Crystal record: CrFePtNi (P4mm)

CrFePtNi was derived from MoFePtNi (P4mm; itself made from NiMn by substitution) by replacing Mo by Cr.

Quantum ESPRESSO relaxed the cell in PBE, with GBRV 1.5 ultrasoft PBE pseudopotentials, cutoffs of 50 Ry for the orbitals and 400 Ry for the density, and Gaussian smearing of 0.1 eV. That geometry also served for LAK (VASP). A copy was also relaxed with the machine-learned potential PET-OMat-S.

Computing times, on virtual CPUs of a shared server
Method | k-points | One run
PBE (Quantum ESPRESSO) | 13×13×5 | 2 min on 8 CPUs
LAK (VASP) | 13×13×5 | not given
PET-OMat-S | n/a | under 1 s on 1 CPU
One run is the wall time to compute the 4-atom cell from scratch, at fixed geometry with those k-points, plus any analysis of its bands, orbitals and charges, which differs between methods.

The density of states is a broadened average over interpolated bands, and can be 20% or more from the value at the Fermi level itself. The Fermi velocity is from interpolated bands, which at times puts it 10 to 20% too low. Bulk CrFePtNi was computed with parallel spins. At its relaxed geometry under PBE, one antiparallel start ends about 145 meV per magnetic atom higher, and no other order was tried.

Property | PBE | PET-OMat-S | LAK
Formation energy (eV/atom) | −0.053 | −0.052 | n/a
Spin moment per atom (μB) | 0.90 | n/a | 1.63
Volume per atom (Å³) | 12.62 | 12.62 | n/a
Bulk modulus (GPa) | n/a | 189 | n/a
Density of states at E_F (states/eV per atom) | 0.96 | n/a | 0.71
Mean Fermi velocity (10⁵ m/s) | 2.7 | n/a | 3.5

It has no band gap in PBE, and the states at the Fermi level are mainly Cr d, Fe d and Ni d.

At 0 K, PET-OMat-S finds no imaginary vibration in a supercell of 64 atoms.

The crystal is tetragonal (P4mm). Its primitive cell in extended XYZ format, in Å:
4
Lattice="2.6231 0 0 0 2.6231 0 0 0 7.3344" pbc="T T T"
Fe 0 0 3.549
Ni 1.312 1.312 1.808
Cr 0 0 0.105
Pt 1.312 1.312 5.539